Relaxed structures: Hf3VCN3

Shear strain was applied to Hf3VCN3 between [010] and [001]. The strain is the decrease of the right angle between them, in hundredths of a radian. Indices refer to the conventional cell of the ordered crystal (Amm2). Only the atoms relaxed in the strained cells.

Hf3VCN3 (Amm2), spin-polarized, relaxed in PBE (GPAW):
{"group": "Amm2", "cell": {"a": 3.179, "b": 9.016, "c": 6.338}, "sites": [["C", "2b", 0.5, 0, 0.7591], ["Hf", "2a", 0, 0, 0.507], ["Hf", "4e", 0.5, 0.2497, 0.2512], ["N", "2b", 0.5, 0, 0.2467], ["N", "4d", 0, 0.2484, 0.0005], ["V", "2a", 0, 0, 0.9839]]}

Hf3VCN3 (Amm2), spin-polarized, relaxed in LAK (VASP) (doubtful):
{"group": "Amm2", "cell": {"a": 3.205, "b": 9.05, "c": 6.363}, "sites": [["C", "2b", 0.5, 0, 0.7504], ["Hf", "2a", 0, 0, 0.5052], ["Hf", "4e", 0.5, 0.2486, 0.7514], ["N", "2b", 0.5, 0, 0.2523], ["N", "4d", 0, 0.249, 0.5005], ["V", "2a", 0, 0, 0.9882]]}

Hf3VCN3 (Amm2), spin-polarized, relaxed in LDA (SIESTA) (doubtful):
{"group": "Amm2", "cell": {"a": 3.12, "b": 8.833, "c": 6.209}, "sites": [["C", "2b", 0.5, 0, 0.7623], ["Hf", "2a", 0, 0, 0.5069], ["Hf", "4e", 0.5, 0.2492, 0.2513], ["N", "2b", 0.5, 0, 0.2436], ["N", "4d", 0, 0.2471, 0.0007], ["V", "2a", 0, 0, 0.9833]]}

Hf3VCN3 (Amm2), +1.5% shear strain between [010] and [001], spin-polarized, relaxed in PBE (GPAW):
{"group": "Pm", "cell": {"a": 5.472, "b": 3.179, "c": 5.549, "beta": 109.79}, "sites": [["C", "1b", 0.2409, 0.5, 0.2408], ["Hf", "1a", 0.4931, 0, 0.4929], ["Hf", "1b", 0.4994, 0.5, 0.9988], ["Hf", "1b", 0.9983, 0.5, 0.4989], ["N", "1a", 0.248, 0, 0.751], ["N", "1a", 0.7512, 0, 0.2479], ["N", "1b", 0.7533, 0.5, 0.7533], ["V", "1a", 0.0158, 0, 0.0165]]}

Hf3VCN3 (Amm2), +1.5% shear strain between [010] and [001], spin-polarized, relaxed in LAK (VASP) (doubtful):
{"group": "Pm", "cell": {"a": 5.493, "b": 3.205, "c": 5.571, "beta": 109.78}, "sites": [["C", "1b", 0.2496, 0.5, 0.2497], ["Hf", "1a", 0.495, 0, 0.4946], ["Hf", "1b", 0.4975, 0.5, 0.0002], ["Hf", "1b", 0.9998, 0.5, 0.497], ["N", "1a", 0.2506, 0, 0.7486], ["N", "1a", 0.7487, 0, 0.2506], ["N", "1b", 0.7478, 0.5, 0.7475], ["V", "1a", 0.0111, 0, 0.0118]]}

Hf3VCN3 (Amm2), +1.5% shear strain between [010] and [001], spin-polarized, relaxed in LDA (SIESTA) (doubtful):
{"group": "Pm", "cell": {"a": 5.36, "b": 3.12, "c": 5.436, "beta": 109.77}, "sites": [["C", "1b", 0.2378, 0.5, 0.2377], ["Hf", "1a", 0.4931, 0, 0.4927], ["Hf", "1b", 0.5001, 0.5, 0.998], ["Hf", "1b", 0.9976, 0.5, 0.4993], ["N", "1a", 0.2465, 0, 0.7522], ["N", "1a", 0.7523, 0, 0.2464], ["N", "1b", 0.7563, 0.5, 0.7563], ["V", "1a", 0.0162, 0, 0.0173]]}

Hf3VCN3 (Amm2), +3% shear strain between [010] and [001], spin-polarized, relaxed in PBE (GPAW):
{"group": "Pm", "cell": {"a": 5.433, "b": 3.179, "c": 5.588, "beta": 109.8}, "sites": [["C", "1b", 0.2408, 0.5, 0.2408], ["Hf", "1a", 0.4933, 0, 0.4928], ["Hf", "1b", 0.4997, 0.5, 0.9989], ["Hf", "1b", 0.9981, 0.5, 0.4985], ["N", "1a", 0.248, 0, 0.7509], ["N", "1a", 0.7513, 0, 0.2478], ["N", "1b", 0.7534, 0.5, 0.7533], ["V", "1a", 0.0154, 0, 0.0169]]}

Hf3VCN3 (Amm2), +3% shear strain between [010] and [001], spin-polarized, relaxed in LAK (VASP) (doubtful):
{"group": "Pm", "cell": {"a": 5.454, "b": 3.205, "c": 5.61, "beta": 109.79}, "sites": [["C", "1b", 0.2495, 0.5, 0.2498], ["Hf", "1a", 0.4953, 0, 0.4946], ["Hf", "1b", 0.4978, 0.5, 0.0006], ["Hf", "1b", 0.9997, 0.5, 0.4969], ["N", "1a", 0.2507, 0, 0.7486], ["N", "1a", 0.7488, 0, 0.2507], ["N", "1b", 0.7479, 0.5, 0.7475], ["V", "1a", 0.0102, 0, 0.0114]]}

Hf3VCN3 (Amm2), +3% shear strain between [010] and [001], spin-polarized, relaxed in LDA (SIESTA) (doubtful):
{"group": "Pm", "cell": {"a": 5.322, "b": 3.12, "c": 5.474, "beta": 109.78}, "sites": [["C", "1b", 0.2378, 0.5, 0.2376], ["Hf", "1a", 0.4935, 0, 0.4927], ["Hf", "1b", 0.5004, 0.5, 0.9982], ["Hf", "1b", 0.9974, 0.5, 0.4988], ["N", "1a", 0.2466, 0, 0.7521], ["N", "1a", 0.7523, 0, 0.2463], ["N", "1b", 0.7564, 0.5, 0.7564], ["V", "1a", 0.0155, 0, 0.0178]]}

Hf3VCN3 (Amm2), +4.5% shear strain between [010] and [001], spin-polarized, relaxed in PBE (GPAW):
{"group": "Pm", "cell": {"a": 5.394, "b": 3.179, "c": 5.627, "beta": 109.81}, "sites": [["C", "1b", 0.2408, 0.5, 0.2407], ["Hf", "1a", 0.4935, 0, 0.4927], ["Hf", "1b", 0.5001, 0.5, 0.9991], ["Hf", "1b", 0.9978, 0.5, 0.4982], ["N", "1a", 0.248, 0, 0.7509], ["N", "1a", 0.7514, 0, 0.2477], ["N", "1b", 0.7535, 0.5, 0.7534], ["V", "1a", 0.015, 0, 0.0175]]}

Hf3VCN3 (Amm2), +4.5% shear strain between [010] and [001], spin-polarized, relaxed in LAK (VASP) (doubtful):
{"group": "Pm", "cell": {"a": 5.415, "b": 3.205, "c": 5.649, "beta": 109.8}, "sites": [["C", "1b", 0.2494, 0.5, 0.2498], ["Hf", "1a", 0.4957, 0, 0.4946], ["Hf", "1b", 0.498, 0.5, 0.001], ["Hf", "1b", 0.9997, 0.5, 0.4967], ["N", "1a", 0.2508, 0, 0.7486], ["N", "1a", 0.7489, 0, 0.2508], ["N", "1b", 0.7481, 0.5, 0.7474], ["V", "1a", 0.0093, 0, 0.0112]]}

Hf3VCN3 (Amm2), +4.5% shear strain between [010] and [001], spin-polarized, relaxed in LDA (SIESTA) (doubtful):
{"group": "Pm", "cell": {"a": 5.284, "b": 3.12, "c": 5.512, "beta": 109.79}, "sites": [["C", "1b", 0.2377, 0.5, 0.2375], ["Hf", "1a", 0.4938, 0, 0.4927], ["Hf", "1b", 0.5008, 0.5, 0.9984], ["Hf", "1b", 0.9971, 0.5, 0.4985], ["N", "1a", 0.2466, 0, 0.752], ["N", "1a", 0.7524, 0, 0.2462], ["N", "1b", 0.7565, 0.5, 0.7565], ["V", "1a", 0.015, 0, 0.0182]]}
